Relaxed structures: InGaPSb

In InGaPSb at 1.5 GPa, every P atom was replaced by N or As. Each began in the structure of InGaPSb, and the atoms and the lattice relaxed at 1.5 GPa within its symmetry.

InGaNSb (P3m1), at 1.5 GPa, relaxed in PBEsol (Quantum ESPRESSO):
{"group": "P3m1", "cell": {"a": 3.85, "c": 6.548}, "sites": [["Ga", "1a", 0, 0, 0.0678], ["In", "1b", "1/3", "2/3", 0.4418], ["N", "1a", 0, 0, 0.3627], ["Sb", "1b", "1/3", "2/3", 0.8757]]}

InGaAsSb (P3m1), at 1.5 GPa, relaxed in PBEsol (Quantum ESPRESSO):
{"group": "P3m1", "cell": {"a": 4.262, "c": 7.031}, "sites": [["As", "1a", 0, 0, 0.3611], ["Ga", "1a", 0, 0, 0.0133], ["In", "1b", "1/3", "2/3", 0.4878], ["Sb", "1b", "1/3", "2/3", 0.8858]]}
